Relaxed structures: HfTi5Nb2N8

The amount of Fe in HfTi5Nb2N8 was varied, by putting it in place of one Ti atom (site 1 of 2) in cells of 32 and 16 atoms. In each cell the atoms and the lattice relaxed.

HfTi5Nb2N8 (I4/mmm), relaxed in HSE12s:
{"group": "I4/mmm", "cell": {"a": 6.068, "c": 8.567}, "sites": [["Hf", "2b", 0, 0, 0.5], ["N", "4d", 0, 0.5, 0.25], ["N", "4e", 0, 0, 0.2451], ["N", "8h", 0.2447, 0.2447, 0], ["Nb", "4c", 0, 0.5, 0], ["Ti", "2a", 0, 0, 0], ["Ti", "8f", 0.25, 0.25, 0.25]]}

Fe substituting for Ti (site 1 of 2) in HfTi5Nb2N8 (I4/mmm), 10% Fe, spin-polarized, relaxed in PBEsol:
{"group": "C2/m", "cell": {"a": 8.591, "b": 8.587, "c": 8.589, "beta": 90.29}, "sites": [["Fe", "2c", 0, 0, 0.5], ["Hf", "4i", 0.2475, 0, 0.7475], ["N", "4g", 0, 0.2495, 0], ["N", "4h", 0, 0.2529, 0.5], ["N", "4i", 0.0036, 0.5, 0.7487], ["N", "4i", 0.0062, 0, 0.2474], ["N", "4i", 0.2455, 0.5, 0.5053], ["N", "4i", 0.2497, 0, 0.0034], ["N", "8j", 0.2491, 0.2548, 0.75], ["Nb", "8j", 0.001, 0.2502, 0.2517], ["Ti", "2a", 0, 0, 0], ["Ti", "2b", 0, 0.5, 0], ["Ti", "2d", 0, 0.5, 0.5], ["Ti", "4e", 0.25, 0.25, 0], ["Ti", "4f", 0.25, 0.25, 0.5], ["Ti", "4i", 0.2499, 0.5, 0.7492]]}

Fe substituting for Ti (site 1 of 2) in HfTi5Nb2N8 (I4/mmm), 10% Fe, spin-polarized, relaxed in r2SCAN:
{"group": "C2/m", "cell": {"a": 8.653, "b": 8.647, "c": 8.65, "beta": 90.25}, "sites": [["Fe", "2c", 0, 0, 0.5], ["Hf", "4i", 0.2475, 0, 0.7476], ["N", "4g", 0, 0.2495, 0], ["N", "4h", 0, 0.253, 0.5], ["N", "4i", 0.0031, 0.5, 0.7489], ["N", "4i", 0.0052, 0, 0.2467], ["N", "4i", 0.2449, 0.5, 0.5044], ["N", "4i", 0.2496, 0, 0.0029], ["N", "8j", 0.2493, 0.2541, 0.7501], ["Nb", "8j", 0.0008, 0.2508, 0.2514], ["Ti", "2a", 0, 0, 0], ["Ti", "2b", 0, 0.5, 0], ["Ti", "2d", 0, 0.5, 0.5], ["Ti", "4e", 0.25, 0.25, 0], ["Ti", "4f", 0.25, 0.25, 0.5], ["Ti", "4i", 0.2498, 0, 0.251]]}

Fe substituting for Ti (site 1 of 2) in HfTi5Nb2N8 (I4/mmm), 10% Fe, spin-polarized, relaxed in HSE12s:
{"group": "C2/m", "cell": {"a": 8.606, "b": 8.582, "c": 8.612, "beta": 90.28}, "sites": [["Fe", "2c", 0, 0, 0.5], ["Hf", "4i", 0.2456, 0, 0.7515], ["N", "4g", 0, 0.2495, 0], ["N", "4h", 0, 0.2511, 0.5], ["N", "4i", 0.0045, 0.5, 0.7468], ["N", "4i", 0.0067, 0, 0.2481], ["N", "4i", 0.2417, 0.5, 0.5043], ["N", "4i", 0.2496, 0, 0.0051], ["N", "8j", 0.2494, 0.2552, 0.7496], ["Nb", "8j", 0.0008, 0.2536, 0.2516], ["Ti", "2a", 0, 0, 0], ["Ti", "2b", 0, 0.5, 0], ["Ti", "2d", 0, 0.5, 0.5], ["Ti", "4e", 0.25, 0.25, 0], ["Ti", "4f", 0.25, 0.25, 0.5], ["Ti", "4i", 0.2461, 0, 0.2467]]}

Fe substituting for Ti (site 1 of 2) in HfTi5Nb2N8 (I4/mmm), 20% Fe, spin-polarized, relaxed in PBEsol:
16
Lattice="-3.0291 3.0593 4.2819 3.0603 -3.0294 4.2829 3.0268 3.0271 -4.2608" pbc="T T T"
Ti 1.52 1.525 -2.111
N 2.998 2.973 -2.132
Ti 0.015 0.007 0.026
N 1.517 1.483 -0.021
Nb 0.005 3.054 0.021
Nb 3.066 -0.018 0.059
Fe 1.206 1.553 2.006
Ti 1.552 -1.515 2.163
N 3.074 -0.001 2.181
Ti -1.504 1.538 2.171
N -0.029 3.118 2.19
N 1.577 -1.534 4.309
Hf 0.025 0.013 4.314
N -1.525 1.565 4.306
N 1.58 1.559 4.321
N 0.057 0.049 6.485
